Relaxed structures: Hf2MnCo3

Biaxial strain was applied to Hf2MnCo3 in the (0001) plane. Positive strain is tensile. Indices refer to the conventional cell of the ordered crystal (R-3m). On the cubic axes of the simpler crystal in which Mn and Co aren't told apart, (0001) is of the type {111}. The atoms and the rest of the lattice relaxed, so that the only stress is the imposed one.

Hf2MnCo3 (R-3m), spin-polarized, relaxed in LDA (our DFT code):
{"group": "R-3m", "cell": {"a": 4.818, "c": 11.432}, "sites": [["Co", "9d", 0, 0.5, 0.5], ["Hf", "6c", 0, 0, 0.3738], ["Mn", "3a", 0, 0, 0]]}

Hf2MnCo3 (R-3m), -0.5% biaxial strain in the (0001) plane, spin-polarized, relaxed in PBEsol (VASP) (doubtful):
{"group": "R-3m", "cell": {"a": 4.853, "c": 11.552}, "sites": [["Co", "9d", 0, 0.5, 0.5], ["Hf", "6c", 0, 0, 0.374], ["Mn", "3a", 0, 0, 0]]}

Hf2MnCo3 (R-3m), -0.5% biaxial strain in the (0001) plane, spin-polarized, relaxed in LDA (our DFT code):
{"group": "R-3m", "cell": {"a": 4.794, "c": 11.479}, "sites": [["Co", "9d", 0, 0.5, 0.5], ["Hf", "6c", 0, 0, 0.374], ["Mn", "3a", 0, 0, 0]]}

Hf2MnCo3 (R-3m), -0.5% biaxial strain in the (0001) plane, spin-polarized, relaxed in r2SCAN (our DFT code) (doubtful):
{"group": "R-3m", "cell": {"a": 4.923, "c": 11.97}, "sites": [["Co", "9d", 0, 0.5, 0.5], ["Hf", "6c", 0, 0, 0.3748], ["Mn", "3a", 0, 0, 0]]}

Hf2MnCo3 (R-3m), -1% biaxial strain in the (0001) plane, spin-polarized, relaxed in PBEsol (VASP) (doubtful):
{"group": "R-3m", "cell": {"a": 4.829, "c": 11.598}, "sites": [["Co", "9d", 0, 0.5, 0.5], ["Hf", "6c", 0, 0, 0.3743], ["Mn", "3a", 0, 0, 0]]}

Hf2MnCo3 (R-3m), -1% biaxial strain in the (0001) plane, spin-polarized, relaxed in LDA (our DFT code) (doubtful):
{"group": "R-3m", "cell": {"a": 4.77, "c": 11.527}, "sites": [["Co", "9d", 0, 0.5, 0.5], ["Hf", "6c", 0, 0, 0.3742], ["Mn", "3a", 0, 0, 0]]}

Hf2MnCo3 (R-3m), -1% biaxial strain in the (0001) plane, spin-polarized, relaxed in r2SCAN (our DFT code) (doubtful):
{"group": "R-3m", "cell": {"a": 4.898, "c": 12.011}, "sites": [["Co", "9d", 0, 0.5, 0.5], ["Hf", "6c", 0, 0, 0.3753], ["Mn", "3a", 0, 0, 0]]}

Hf2MnCo3 (R-3m), -1.5% biaxial strain in the (0001) plane, spin-polarized, relaxed in PBEsol (VASP) (doubtful):
{"group": "R-3m", "cell": {"a": 4.805, "c": 11.644}, "sites": [["Co", "9d", 0, 0.5, 0.5], ["Hf", "6c", 0, 0, 0.3746], ["Mn", "3a", 0, 0, 0]]}

Hf2MnCo3 (R-3m), -1.5% biaxial strain in the (0001) plane, spin-polarized, relaxed in LDA (our DFT code) (doubtful):
{"group": "R-3m", "cell": {"a": 4.746, "c": 11.576}, "sites": [["Co", "9d", 0, 0.5, 0.5], ["Hf", "6c", 0, 0, 0.3744], ["Mn", "3a", 0, 0, 0]]}

Hf2MnCo3 (R-3m), -1.5% biaxial strain in the (0001) plane, spin-polarized, relaxed in r2SCAN (our DFT code) (doubtful):
{"group": "R-3m", "cell": {"a": 4.874, "c": 12.053}, "sites": [["Co", "9d", 0, 0.5, 0.5], ["Hf", "6c", 0, 0, 0.3758], ["Mn", "3a", 0, 0, 0]]}

Hf2MnCo3 (R-3m), -1.5% biaxial strain in the (0001) plane, other dimensions held, spin-polarized, relaxed in PBEsol (VASP) (doubtful):
{"group": "R-3m", "cell": {"a": 4.805, "c": 11.508}, "sites": [["Co", "9d", 0, 0.5, 0.5], ["Hf", "6c", 0, 0, 0.3742], ["Mn", "3a", 0, 0, 0]]}

Hf2MnCo3 (R-3m), -1.5% biaxial strain in the (0001) plane, other dimensions held, spin-polarized, relaxed in LDA (our DFT code) (doubtful):
{"group": "R-3m", "cell": {"a": 4.746, "c": 11.432}, "sites": [["Co", "9d", 0, 0.5, 0.5], ["Hf", "6c", 0, 0, 0.3742], ["Mn", "3a", 0, 0, 0]]}

Hf2MnCo3 (R-3m), -1.5% biaxial strain in the (0001) plane, other dimensions held, spin-polarized, relaxed in r2SCAN (our DFT code) (doubtful):
{"group": "R-3m", "cell": {"a": 4.874, "c": 11.93}, "sites": [["Co", "9d", 0, 0.5, 0.5], ["Hf", "6c", 0, 0, 0.3752], ["Mn", "3a", 0, 0, 0]]}
